Relaxed structures: Si7C

In Si7C, every Si atom was replaced by Ge or Sn. Each began in the structure of Si7C, and the atoms and the lattice relaxed within its symmetry.

Sn7C (P-43m), relaxed in PBE (VASP):
{"group": "P-43m", "cell": {"a": 6.269}, "sites": [["C", "1b", 0.5, 0.5, 0.5], ["Sn", "3d", 0, 0, 0.5], ["Sn", "4e", 0.2858, 0.2858, 0.7143]]}

Ge7C (P-43m), held on the lattice of Si7C, relaxed in PBE (VASP):
{"group": "P-43m", "cell": {"a": 5.194}, "sites": [["C", "1b", 0.5, 0.5, 0.5], ["Ge", "3d", 0, 0, 0.5], ["Ge", "4e", 0.276, 0.276, 0.724]]}
